Relaxed structures: LuSc2N3

Films of LuSc2N3 with (10-10) faces were cut to different thicknesses. Each has the bulk's composition, and bare surfaces. Indices refer to the conventional cell of the ordered crystal (P-3m1). On the cubic axes of the simpler crystal in which Sc and Lu aren't told apart, (10-10) is of the type {211}. The in-plane lattice was held at the bulk's, and all atoms relaxed.

The (10-10) surface of LuSc2N3 (P-3m1), 5.6 Å film, relaxed in PBEsol (VASP):
12
Lattice="3.2188 0 0 0 7.8778 0 0 0 17.6461" pbc="T T F"
N 0 1.25 6.746
Sc 0 5.138 6.818
Lu 1.609 0.109 7.398
N 1.609 4.11 7.437
Sc 0 2.587 8.197
N 0 6.457 8.365
N 1.609 1.421 9.281
Sc 1.609 5.291 9.449
N 0 3.768 10.209
Lu 0 7.769 10.248
Sc 1.609 2.74 10.828
N 1.609 6.627 10.9

The (10-10) surface of LuSc2N3 (P-3m1), 8.4 Å film, relaxed in PBEsol (VASP):
18
Lattice="3.2188 0 0 0 7.8778 0 0 0 20.4337" pbc="T T F"
N 0 1.312 6.765
Sc 0 5.095 6.801
Lu 1.609 0.127 7.363
N 1.609 4.1 7.467
Sc 0 2.58 8.272
N 0 6.457 8.311
N 1.609 1.342 9.287
Sc 1.609 5.221 9.387
Lu 0 0 10.217
N 0 3.939 10.217
Sc 1.609 2.657 11.047
N 1.609 6.536 11.146
N 0 1.421 12.122
Sc 0 5.297 12.161
N 1.609 3.777 12.967
Lu 1.609 7.75 13.071
Sc 0 2.783 13.632
N 0 6.565 13.669

The (10-10) surface of LuSc2N3 (P-3m1), 11.2 Å film, relaxed in PBEsol (VASP):
24
Lattice="3.2188 0 0 0 7.8778 0 0 0 23.2214" pbc="T T F"
N 0 1.326 6.769
Sc 0 5.081 6.793
Lu 1.609 0.14 7.356
N 1.609 4.1 7.475
Sc 0 2.578 8.292
N 0 6.447 8.296
N 1.609 1.36 9.281
Sc 1.609 5.22 9.375
Lu 0 0.001 10.2
N 0 3.951 10.257
Sc 1.609 2.661 11.106
N 1.609 6.537 11.143
N 0 1.341 12.078
Sc 0 5.217 12.116
N 1.609 3.927 12.964
Lu 1.609 7.876 13.021
Sc 0 2.658 13.846
N 0 6.517 13.94
N 1.609 1.431 14.925
Sc 1.609 5.299 14.929
N 0 3.777 15.747
Lu 0 7.738 15.866
Sc 1.609 2.797 16.428
N 1.609 6.552 16.452
